Relaxed structures: MoNbSe4

Hydrostatic pressure was applied to MoNbSe4. The atoms and the lattice relaxed at each pressure.

MoNbSe4 (P-6m2), at 2 GPa, relaxed in PBE+D3(BJ) (GPAW):
{"group": "P-6m2", "cell": {"a": 3.322, "c": 12.309}, "sites": [["Mo", "1b", 0, 0, 0.5], ["Nb", "1c", "1/3", "2/3", 0], ["Se", "2g", 0, 0, 0.1387], ["Se", "2h", "1/3", "2/3", 0.366]]}

MoNbSe4 (P-6m2), at 4 GPa, relaxed in PBE+D3(BJ) (GPAW):
{"group": "P-6m2", "cell": {"a": 3.299, "c": 12.142}, "sites": [["Mo", "1b", 0, 0, 0.5], ["Nb", "1c", "1/3", "2/3", 0], ["Se", "2g", 0, 0, 0.1408], ["Se", "2h", "1/3", "2/3", 0.364]]}

MoNbSe4 (P-6m2), at 6 GPa, relaxed in PBE+D3(BJ) (GPAW):
{"group": "P-6m2", "cell": {"a": 3.278, "c": 12.018}, "sites": [["Mo", "1b", 0, 0, 0.5], ["Nb", "1c", "1/3", "2/3", 0], ["Se", "2g", 0, 0, 0.1424], ["Se", "2h", "1/3", "2/3", 0.3624]]}

MoNbSe4 (P-6m2), at 8 GPa, relaxed in PBE+D3(BJ) (GPAW):
{"group": "P-6m2", "cell": {"a": 3.258, "c": 11.919}, "sites": [["Mo", "1b", 0, 0, 0.5], ["Nb", "1c", "1/3", "2/3", 0], ["Se", "2g", 0, 0, 0.1437], ["Se", "2h", "1/3", "2/3", 0.3611]]}
